Magnetic moments of Rb3Ni2O4 (Cc)

The starting structure is that of K3Fe2O4 (Fddd), with Fe replaced by Ni, and K replaced by Rb.

Method
VASP relaxed the atoms and the lattice in PBE+U, with PBE PAW potentials (O, Ni_pv, Rb_sv), a 520 eV cutoff, Gaussian smearing of 0.05 eV, U = 6.2 eV on Ni d and 4×4×4 k-points along the computed cell's own vectors. r2SCAN was run once at that geometry, with no U, from the same starting spins. The spins are collinear and spin–orbit coupling is left out, so no moment has an orbital part. An atom's moment is the part within a sphere round it, so the atoms' moments needn't add up to the cell's. In a test, such moments on V to Ni lay typically 0.2 to 0.4 μB from measured ordered moments. In a test, a search of spin orders like the one below ended with antiparallel spins for three in four known antiferromagnets, and with parallel ones for seven in eight ferromagnets.

Computing times, on virtual CPUs of a shared Intel Xeon server
Method | k-points | Work | Runs | Total CPU time
PBE+U (VASP) | 4×4×4 | 1 cell of 18 atoms, relaxed | 54 | 69 h
r2SCAN (VASP) | 4×4×4 | 1 cell of 18 atoms, fixed geometry | 1 | 2.2 h
A total includes any relaxation, mostly from another method's geometry, and further runs for band edges, spin states, other properties or references, whose cells and meshes can differ.

The PBE+U formation energy is against the pure elements, each relaxed by the same method but with no U on Ni. It includes the fitted corrections of Wang et al. (2021) that the Materials Project uses: −0.687 eV for each O and −2.541 eV for each Ni. In a test on known compounds, such values lay typically 0.05 eV per atom from measured enthalpies, and over 0.18 in one case of ten. It doesn't show whether the crystal is stable against other compounds.

Structure
The crystal is monoclinic (Cc). Its 18-atom cell in POSCAR format:
Rb3Ni2O4
1.0
6.0907 0 0
-3.0453 -5.8427 -0.0248
-3.0453 -0.0374 -8.748
O Ni Rb
8 4 6
Direct
0.9048 0.7697 0.2436
0.2829 0.5929 0.9978
0.058 0.0929 0.4978
0.4289 0.8714 0.4995
0.6922 0.3714 0.9995
0.3935 0.2524 0.2661
0.8588 0.2697 0.7436
0.8751 0.7524 0.7661
0.9298 0.5037 0.8825
0.2066 0.0037 0.3825
0.8074 0.011 0.6194
0.5733 0.511 0.1194
0.3916 0.9852 0.7842
0.7629 0.5423 0.5002
0.3546 0.4883 0.7156
0.128 0.4852 0.2842
0.0298 0.0423 0.0002
0.5996 0.9883 0.2156

Spin moments in μB, in the same order of atoms:
PBE+U: −0.11 0.21 −0.21 −0.22 0.22 −0.15 0.11 0.15 1.99 −1.99 −1.77 1.77 0.00 0.00 0.00 0.00 0.00 0.00
r2SCAN: −0.09 0.28 −0.28 −0.29 0.29 −0.13 0.09 0.13 1.78 −1.78 −1.58 1.58 0.00 0.00 0.00 0.00 0.00 0.00

Results
Net spin moment of the 18-atom cell: PBE+U gives 0.00 μB, r2SCAN gives 0.00 μB
Formation energy: PBE+U gives −1.179 eV/atom
Volume: PBE+U gives 17.29 Å³ per atom

In PBE+U the state given has antiparallel spins that cancel, and a gap at the computed k-points. Its spins started with sizes of 3 μB on Ni. The crystal was first relaxed from a start with parallel spins, and two other patterns of signs were then tried at that geometry. The lower lay 166 meV per atom of Ni below the first state, so it was relaxed in its turn and was taken further. The first had parallel spins, with a net moment of 9.99 μB for this cell. An order that wasn't tried may lie lower. While the symmetry was kept, the lowest of these states had partly filled d levels and no gap. So it was relaxed again with no symmetry, which lets the d orbitals fill otherwise. That lowered it by 14 meV per atom, and gave the structure and values here. The orders weren't compared again. Any distortions of under 0.02 Å were then averaged out. The crystal started in the space group Fddd and ended in Cc. That change may belong to this one state at 0 K, and need not be seen in a sample.